Computed properties of LaY3Sb3Bi (Immm)

This crystal was derived from La4Sb3Bi (I4/mmm) by replacing 75% of the La by Y in an ordered pattern.

How was it computed?
The geometry is from r2SCAN (VASP, 450 eV cutoff) under symmetry constraints. Values from PBEsol (VASP) and the machine-learned potential MACE-MPA-0 follow a separate relaxation.

Computing times, on virtual CPUs of a shared Intel Xeon server
Method | k-points | One run
r2SCAN (VASP) | 8×8×8 | not given
r2SCAN (GPAW) | 8×8×8 | 22 min on 8 CPUs
PBEsol (VASP) | 8×8×8 | not given
HSE06 (VASP) | 6×6×6 | not given
MACE-MPA-0 | n/a | under 1 s on 1 CPU
One run is the wall time to compute the 8-atom cell from scratch, at fixed geometry with those k-points, plus any analysis of its bands, orbitals and charges, which differs between methods. HSE06 (VASP) takes its exact exchange from every second k-point along each axis.

The density of states is a broadened average over interpolated bands, and can be 20% or more from the value at the Fermi level itself. The k-mesh alone can make changes of about 3% in the density of states, so its trend here is hardly resolved. A review of the runs doubts the density of states, as the average over energy may be far from the value at the Fermi level itself, and can even change the other way.

Where are the atoms?
The crystal is orthorhombic (Immm). Its primitive cell in JSON:
{"lattice_angstrom": [[-3.1711, 3.1678, 6.3192], [3.1711, -3.1678, 6.3192], [3.1711, 3.1678, -6.3192]], "species": ["Sb", "Sb", "Sb", "Y", "Y", "Y", "La", "Bi"], "fractional": [[0.5, 0.5, 0.0], [0.745, 0.245, 0.5], [0.255, 0.755, 0.5], [0.5, 0.0, 0.5], [0.2525, 0.2525, 0.0], [0.7475, 0.7475, 0.0], [0.0, 0.5, 0.5], [0.0, 0.0, 0.0]]}

What is known of its stability?
At 0 K, MACE-MPA-0 finds no imaginary vibration in a supercell of 64 atoms. Its r2SCAN energy of mixing from La4Sb3Bi and Y4Sb3Bi in the I4/mmm structure is +22 meV/atom.

What does the calculation predict?
Property | r2SCAN | PBEsol | MACE-MPA-0
Formation energy (eV/atom) | −1.356 | −1.133 | −1.117
Volume per atom (Å³) | 31.74 | 30.35 | 31.81
Bulk modulus (GPa) | n/a | n/a | 55
Density of states within 0.4 eV of E_F (states/eV per atom) | 0.12 | 0.18 | n/a

It has no band gap in r2SCAN, and the states at the Fermi level are mainly Y d and Sb p. It has none in HSE06 either.